Relaxed structures: HfSnSi2O8

Biaxial strain was applied to HfSnSi2O8 in the (001) plane. Positive strain is tensile. The atoms and the rest of the lattice relaxed, so that the only stress is the imposed one.

HfSnSi2O8 (I-4m2), -1.2% biaxial strain in the (001) plane, relaxed in PBE (VASP):
{"group": "I-4m2", "cell": {"a": 6.529, "c": 6.103}, "sites": [["Hf", "2a", 0, 0, 0], ["O", "8i", 0, 0.1839, 0.3163], ["O", "8i", 0, 0.3132, 0.9289], ["Si", "2b", 0, 0, 0.5], ["Si", "2d", 0, 0.5, 0.75], ["Sn", "2c", 0, 0.5, 0.25]]}

HfSnSi2O8 (I-4m2), -2.4% biaxial strain in the (001) plane, relaxed in PBE (VASP):
{"group": "I-4m2", "cell": {"a": 6.45, "c": 6.157}, "sites": [["Hf", "2a", 0, 0, 0], ["O", "8i", 0, 0.1847, 0.317], ["O", "8i", 0, 0.3125, 0.928], ["Si", "2b", 0, 0, 0.5], ["Si", "2d", 0, 0.5, 0.75], ["Sn", "2c", 0, 0.5, 0.25]]}

HfSnSi2O8 (I-4m2), -3.6% biaxial strain in the (001) plane, relaxed in PBE (VASP):
{"group": "I-4m2", "cell": {"a": 6.37, "c": 6.216}, "sites": [["Hf", "2a", 0, 0, 0], ["O", "8i", 0, 0.1854, 0.3177], ["O", "8i", 0, 0.3119, 0.927], ["Si", "2b", 0, 0, 0.5], ["Si", "2d", 0, 0.5, 0.75], ["Sn", "2c", 0, 0.5, 0.25]]}

HfSnSi2O8 (I-4m2), -3.6% biaxial strain in the (001) plane, other dimensions held, relaxed in PBE (VASP):
{"group": "I-4m2", "cell": {"a": 6.37, "c": 6.055}, "sites": [["Hf", "2a", 0, 0, 0], ["O", "8i", 0, 0.1859, 0.3169], ["O", "8i", 0, 0.3121, 0.9288], ["Si", "2b", 0, 0, 0.5], ["Si", "2d", 0, 0.5, 0.75], ["Sn", "2c", 0, 0.5, 0.25]]}
